Crystal record: Ge5Si2C5 (Pm)

The starting structure is that of C (Fd-3m), with 5/12 of the C replaced by Ge and 1/6 of the C replaced by Si in one ordered arrangement.

Structure relaxed by r2SCAN in the program VASP. Relaxed separately: the machine-learned potential PET-OMat-S.

Computing times, on virtual CPUs of a shared server
Method | k-points | One run
r2SCAN (VASP) | 6×10×4 | not given
r2SCAN (GPAW) | 6×10×4 | 2.7 min on 8 CPUs
PET-OMat-S | n/a | under 1 s on 1 CPU
One run is the wall time to compute the 12-atom cell from scratch, at fixed geometry with those k-points, plus any analysis of its bands, orbitals and charges, which differs between methods.

The density of states is a broadened average over interpolated bands, and can be 20% or more from the value at the Fermi level itself. The formation energy's elemental references include diamond-cubic C.

data_Ge5Si2C5
_symmetry_space_group_name_H-M 'Pm'
_symmetry_Int_Tables_number 6
_cell_length_a 5.849
_cell_length_b 3.309
_cell_length_c 8.177
_cell_angle_alpha 90
_cell_angle_beta 90.76
_cell_angle_gamma 90
loop_
_atom_site_label
_atom_site_fract_x
_atom_site_fract_y
_atom_site_fract_z
C1 0.6643 0 0.9082
C2 0.8249 0.5 0.5608
C3 0.8032 0.5 0.3644
C4 0.3284 0 0.5735
C5 0.5583 0.5 0.2732
Si1 0.9515 0 0.9969
Si2 0.1613 0.5 0.6271
Ge1 0.1704 0.5 0.9092
Ge2 0.54 0.5 0.0161
Ge3 0.6604 0 0.6605
Ge4 0.963 0 0.2763
Ge5 0.3742 0 0.3339

Method | Formation energy (eV/atom) | Volume per atom (Å³) | Bulk modulus (GPa) | Density of states within 0.4 eV of E_F (states/eV per atom)
r2SCAN | 0.461 | 13.19 | n/a | 0.05
PET-OMat-S | 0.459 | 13.43 | 138 | n/a

It has no band gap in r2SCAN, and the states at the Fermi level are mainly Ge p and Si p. The tight-binding model GFN1-xTB has no result, as it failed a test of convergence.

At 0 K, PET-OMat-S finds no imaginary vibration in a supercell of 24 atoms. In r2SCAN it is unstable against its elements.